Orthorhombic NaPbVO4 from first principles

The starting structure is that of AgCdVO4 (Pnma), with Cd replaced by Pb, and Ag replaced by Na.

VASP relaxed the atoms and the lattice in PBE+U, with PBE PAW potentials (O, Na_pv, V_pv, Pb_d), a 520 eV cutoff, Gaussian smearing of 0.05 eV, U = 3.25 eV on V d and 2×3×4 k-points along the computed cell's own vectors. r2SCAN was run once at that geometry, with no U, from the same starting spins. The spins are collinear and spin–orbit coupling is left out, so no moment has an orbital part. An atom's moment is the part within a sphere round it, so the atoms' moments needn't add up to the cell's.

Computing times, on virtual CPUs of a shared Intel Xeon server
Method | k-points | Work | Runs | Total CPU time
PBE+U (VASP) | 2×3×4 | 1 cell of 28 atoms, relaxed | 4 | 3 h
r2SCAN (VASP) | 2×3×4 | 1 cell of 28 atoms, fixed geometry | 1 | 75 min
A total includes any relaxation, mostly from another method's geometry, and further runs for band edges, spin states, other properties or references, whose cells and meshes can differ.

The PBE+U formation energy is against the pure elements, each relaxed by the same method but with no U on V. It includes the fitted corrections of Wang et al. (2021) that the Materials Project uses: −0.687 eV for each O and −1.700 eV for each V. In a test on known compounds, such values lay typically 0.05 eV per atom from measured enthalpies, and over 0.18 in one case of ten. It doesn't show whether the crystal is stable against other compounds.

The crystal is orthorhombic, Pnma (No. 62), with a = 10.771 Å, b = 7.421 Å, c = 5.635 Å. These and the sites are of the conventional cell, and the computed one has 28 atoms.

Element | Site | Position | Spin moment in PBE+U (μB) | Spin moment in r2SCAN (μB)
O | 4c | 0.3420, 1/4, 0.4469 | 0.00 | 0.00
O | 4c | 0.1407, 1/4, 0.8102 | 0.00 | 0.00
O | 8d | 0.1170, 0.0593, 0.3750 | 0.00 | 0.00
Na | 4c | 0.3391, 1/4, 0.0004 | 0.00 | 0.00
V | 4c | 0.1789, 1/4, 0.5041 | 0.00 | 0.00
Pb | 4a | 0, 0, 0 | 0.00 | 0.00

Property | Method and value
Net spin moment of the 28-atom cell | PBE+U gives 0.00 μB, r2SCAN gives 0.00 μB
Formation energy | PBE+U gives −2.154 eV/atom
Volume | PBE+U gives 16.08 Å³ per atom

In PBE+U the state given has no atom with a moment of 0.1 μB or more, and a gap at the computed k-points. Its spins started with sizes of 3 μB on V. The crystal was first relaxed from a start with parallel spins, and two other patterns of signs were then tried at that geometry. Both ended with much the same moments as the first. An order that wasn't tried may lie lower. The relaxation kept the symmetry of the atoms and their starting spins. Any distortions of under 0.02 Å were then averaged out.